CuAg3Sn4Sb4 (P-43m)

This crystal was built from CuSnSb (F-43m) by replacing 75% of the Cu by Ag in an ordered pattern.

Structure relaxed by r2SCAN in our DFT code. Relaxed separately: the hybrid HSE06 (VASP) and PBEsol (our DFT code).

Computing times, on virtual CPUs of a shared AMD EPYC server
Method | k-points | One run
r2SCAN (our DFT code) | 4×4×4 | 42 s on 1 CPU
PBEsol (our DFT code) | 4×4×4 | 26 s on 1 CPU
HSE06 (VASP) | 3×3×3 | not given
SOGGA11-X (VASP) | 3×3×3 | not given
One run is the wall time to compute the 12-atom cell from scratch, at fixed geometry with those k-points, plus any analysis of its bands, orbitals and charges, which differs between methods. Semilocal runs correct the energies, forces and stresses of HSE06 (VASP) and SOGGA11-X (VASP) for a coarse k-mesh, and a single run's time leaves them out.

Property | Method and value
Formation energy (eV/atom) | r2SCAN gives 0.134, HSE06 gives 0.081, PBEsol gives 0.047
Volume per atom (Å³) | r2SCAN gives 25.64, HSE06 gives 25.60, PBEsol gives 24.75
Bulk modulus (GPa) | PBEsol gives 67
Shear modulus (GPa) | PBEsol gives 6
Debye temperature from elasticity (K) | PBEsol gives 103

It has no band gap in r2SCAN. It has none in HSE06 either. BEEF-vdW in the program VASP disagrees on the bulk modulus, giving 45 GPa.

At 0 K, r2SCAN finds no imaginary vibration at the zone centre, though local-orbital PBEsol in the program CP2K finds it unstable, with imaginary vibration at the zone centre (down to 89i cm⁻¹). In r2SCAN it is unstable against its elements.

The crystal is cubic (P-43m). Its primitive cell in POSCAR format:
CuAg3Sn4Sb4
1.0
0 0 -6.7509
6.7509 0 0
0 -6.7509 0
Ag Cu Sn Sb
3 1 4 4
Direct
0 0 0
0 0.5 0.5
0.5 0 0.5
0.5 0.5 0
0.2614 0.7386 0.2386
0.2614 0.2614 0.7614
0.7386 0.7386 0.7614
0.7386 0.2614 0.2386
0.7396 0.2604 0.7604
0.7396 0.7396 0.2396
0.2604 0.2604 0.2396
0.2604 0.7396 0.7604